Relaxed structures: NaAuClI

In NaAuClI, every Na atom was replaced by Li or Cu. Each began in the structure of NaAuClI, and the atoms and the lattice relaxed within its symmetry.

CuAuClI (Pmm2), unstable to distortion according to a learned potential, relaxed in PBE+D3(BJ) (Quantum ESPRESSO):
{"group": "Pmm2", "cell": {"a": 4.179, "b": 4.222, "c": 5.889}, "sites": [["Au", "1d", 0.5, 0.5, 0.1126], ["Cl", "1b", 0, 0.5, 0.8339], ["Cu", "1a", 0, 0, 0.6547], ["I", "1c", 0.5, 0, 0.3988]]}

CuAuClI (Pmm2), held on the lattice of NaAuClI, relaxed in PBE+D3(BJ) (Quantum ESPRESSO):
{"group": "Pmm2", "cell": {"a": 4.544, "b": 5.064, "c": 4.613}, "sites": [["Au", "1d", 0.5, 0.5, 0.1409], ["Cl", "1b", 0, 0.5, 0.8229], ["Cu", "1a", 0, 0, 0.6489], ["I", "1c", 0.5, 0, 0.3873]]}
